Trigonal InAl3B2As6 from first principles

This crystal was modelled from InAl3B2P6 (P3m1; itself made from AlP by substitution) by replacing P by As.

The geometry is from r2SCAN (our DFT code, 500 eV cutoff) under symmetry constraints. Values from PBEsol (our DFT code) and the machine-learned potential PET-OMat-S follow a separate relaxation.

Computing times, on virtual CPUs of a shared AMD EPYC server
Method | k-points | One run
r2SCAN (our DFT code) | 10×10×2 | 1.6 min on 1 CPU
r2SCAN (GPAW) | 10×10×2 | not given
PBEsol (our DFT code) | 10×10×2 | 59 s on 1 CPU
r2SCAN+D4 (our DFT code) | 10×10×2 | 58 s on 1 CPU
HSE06 (VASP) | 5×5×1 | not given
sX-LDA (VASP) | 5×5×1 | not given
PET-OMat-S | n/a | under 1 s on 1 CPU
One run is the wall time to compute the 12-atom cell from scratch, at fixed geometry with those k-points, plus any analysis of its bands, orbitals and charges, which differs between methods.

The hardness isn't simulated, but is estimated as 0.151 times the shear modulus, by Teter's empirical rule. In tests on known covalent crystals, that was typically within 20% of the measured hardness, and at times 50% off. It leaves out the hardening of real samples by alloying, dopants and other defects.

Property | r2SCAN | PBEsol | PET-OMat-S
Formation energy (eV/atom) | −0.171 | −0.027 | −0.054
Volume per atom (Å³) | 20.63 | 20.38 | 21.14
Bulk modulus (GPa) | n/a | 77 | 72
Vickers hardness estimate (GPa) | n/a | 5.9 | 5.8
Shear modulus (GPa) | n/a | 39 | 38
Debye temperature from elasticity (K) | n/a | 356 | 355

It has no band gap in r2SCAN.

At 0 K, r2SCAN finds no imaginary vibration at the zone centre.

The crystal is trigonal, P3m1 (No. 156), with a = 3.838 Å, c = 19.406 Å. Its sites are B 1c (2/3, 1/3, 0.1874), 1b (1/3, 2/3, 0.3299); Al 1c (2/3, 1/3, 0.4854), 1b (1/3, 2/3, 0.6584), 1c (2/3, 1/3, 0.8313); As 1b (1/3, 2/3, 0.1540), 1c (2/3, 1/3, 0.2956), 1b (1/3, 2/3, 0.4378), 1c (2/3, 1/3, 0.6111), 1b (1/3, 2/3, 0.7842), 1c (2/3, 1/3, 0.9561); In 1b (1/3, 2/3, 0.0186).